Relaxed structures: ScAl3B2N6

Hydrostatic pressure was applied to ScAl3B2N6. The atoms and the lattice relaxed at each pressure.

ScAl3B2N6 (P3m1), unstable to distortion according to a learned potential, relaxed in PBE (Quantum ESPRESSO):
{"group": "P3m1", "cell": {"a": 3.019, "c": 14.817}, "sites": [["Al", "1c", "2/3", "1/3", 0.189], ["Al", "1c", "2/3", "1/3", 0.499], ["Al", "1c", "2/3", "1/3", 0.8092], ["B", "1b", "1/3", "2/3", 0.3535], ["B", "1b", "1/3", "2/3", 0.6636], ["N", "1b", "1/3", "2/3", 0.1428], ["N", "1b", "1/3", "2/3", 0.4558], ["N", "1b", "1/3", "2/3", 0.7659], ["N", "1c", "2/3", "1/3", 0.3181], ["N", "1c", "2/3", "1/3", 0.628], ["N", "1c", "2/3", "1/3", 0.9356], ["Sc", "1b", "1/3", "2/3", 0.9996]]}

ScAl3B2N6 (P3m1), at 4 GPa, relaxed in PBE (Quantum ESPRESSO):
{"group": "P3m1", "cell": {"a": 2.997, "c": 14.748}, "sites": [["Al", "1c", "2/3", "1/3", 0.1891], ["Al", "1c", "2/3", "1/3", 0.4992], ["Al", "1c", "2/3", "1/3", 0.8093], ["B", "1b", "1/3", "2/3", 0.3532], ["B", "1b", "1/3", "2/3", 0.6633], ["N", "1b", "1/3", "2/3", 0.1428], ["N", "1b", "1/3", "2/3", 0.4558], ["N", "1b", "1/3", "2/3", 0.7658], ["N", "1c", "2/3", "1/3", 0.3181], ["N", "1c", "2/3", "1/3", 0.6279], ["N", "1c", "2/3", "1/3", 0.9355], ["Sc", "1b", "1/3", "2/3", 0]]}

ScAl3B2N6 (P3m1), at 8 GPa, relaxed in PBE (Quantum ESPRESSO):
{"group": "P3m1", "cell": {"a": 2.977, "c": 14.684}, "sites": [["Al", "1c", "2/3", "1/3", 0.1893], ["Al", "1c", "2/3", "1/3", 0.4993], ["Al", "1c", "2/3", "1/3", 0.8094], ["B", "1b", "1/3", "2/3", 0.353], ["B", "1b", "1/3", "2/3", 0.663], ["N", "1b", "1/3", "2/3", 0.1429], ["N", "1b", "1/3", "2/3", 0.4557], ["N", "1b", "1/3", "2/3", 0.7657], ["N", "1c", "2/3", "1/3", 0.3181], ["N", "1c", "2/3", "1/3", 0.6279], ["N", "1c", "2/3", "1/3", 0.9354], ["Sc", "1b", "1/3", "2/3", 0.0004]]}

ScAl3B2N6 (P3m1), at 16 GPa, relaxed in PBE (Quantum ESPRESSO):
{"group": "P3m1", "cell": {"a": 2.939, "c": 14.571}, "sites": [["Al", "1c", "2/3", "1/3", 0.1897], ["Al", "1c", "2/3", "1/3", 0.4996], ["Al", "1c", "2/3", "1/3", 0.8095], ["B", "1b", "1/3", "2/3", 0.3525], ["B", "1b", "1/3", "2/3", 0.6625], ["N", "1b", "1/3", "2/3", 0.1429], ["N", "1b", "1/3", "2/3", 0.4555], ["N", "1b", "1/3", "2/3", 0.7654], ["N", "1c", "2/3", "1/3", 0.3182], ["N", "1c", "2/3", "1/3", 0.6279], ["N", "1c", "2/3", "1/3", 0.9352], ["Sc", "1b", "1/3", "2/3", 0.0011]]}
